Relaxed structures: W3MoSi8

Hydrostatic pressure was applied to W3MoSi8. The atoms and the lattice relaxed at each pressure.

W3MoSi8 (C2/m), at 2.5 GPa, relaxed in PBEsol (GPAW):
{"group": "C2/m", "cell": {"a": 12.352, "b": 3.191, "c": 8.432, "beta": 106.94}, "sites": [["Mo", "2d", 0, 0.5, 0.5], ["Si", "4i", 0.0832, 0, 0.7485], ["Si", "4i", 0.0837, 0.5, 0.2496], ["Si", "4i", 0.1662, 0, 0.5008], ["Si", "4i", 0.1663, 0.5, 0.0005], ["W", "2a", 0, 0, 0], ["W", "4i", 0.25, 0, 0.25]]}

W3MoSi8 (C2/m), at 5 GPa, relaxed in PBEsol (GPAW):
{"group": "C2/m", "cell": {"a": 12.311, "b": 3.179, "c": 8.406, "beta": 106.98}, "sites": [["Mo", "2d", 0, 0.5, 0.5], ["Si", "4i", 0.0832, 0, 0.7486], ["Si", "4i", 0.0836, 0.5, 0.2497], ["Si", "4i", 0.1662, 0, 0.5007], ["Si", "4i", 0.1664, 0.5, 0.0004], ["W", "2a", 0, 0, 0], ["W", "4i", 0.25, 0, 0.25]]}

W3MoSi8 (C2/m), at 10 GPa, relaxed in PBEsol (GPAW):
{"group": "C2/m", "cell": {"a": 12.233, "b": 3.158, "c": 8.359, "beta": 107.05}, "sites": [["Mo", "2d", 0, 0.5, 0.5], ["Si", "4i", 0.083, 0, 0.7487], ["Si", "4i", 0.0836, 0.5, 0.25], ["Si", "4i", 0.1663, 0, 0.5004], ["Si", "4i", 0.1665, 0.5, 0.0001], ["W", "2a", 0, 0, 0], ["W", "4i", 0.25, 0, 0.25]]}
